Relaxed structures: WBiI

Hydrostatic pressure was applied to WBiI. The atoms and the lattice relaxed at each pressure.

WBiI (P-6m2), at 1 GPa, relaxed in rev-vdW-DF2 (VASP):
{"group": "P-6m2", "cell": {"a": 3.38, "c": 15.126}, "sites": [["Bi", "2g", 0, 0, 0.1414], ["I", "2i", "2/3", "1/3", 0.365], ["W", "1b", 0, 0, 0.5], ["W", "1e", "2/3", "1/3", 0]]}

WBiI (P-6m2), at 2 GPa, relaxed in rev-vdW-DF2 (VASP):
{"group": "P-6m2", "cell": {"a": 3.367, "c": 14.98}, "sites": [["Bi", "2g", 0, 0, 0.1427], ["I", "2i", "2/3", "1/3", 0.3637], ["W", "1b", 0, 0, 0.5], ["W", "1e", "2/3", "1/3", 0]]}

WBiI (P-6m2), at 4 GPa, relaxed in rev-vdW-DF2 (VASP):
{"group": "P-6m2", "cell": {"a": 3.342, "c": 14.762}, "sites": [["Bi", "2g", 0, 0, 0.1447], ["I", "2i", "2/3", "1/3", 0.3618], ["W", "1b", 0, 0, 0.5], ["W", "1e", "2/3", "1/3", 0]]}
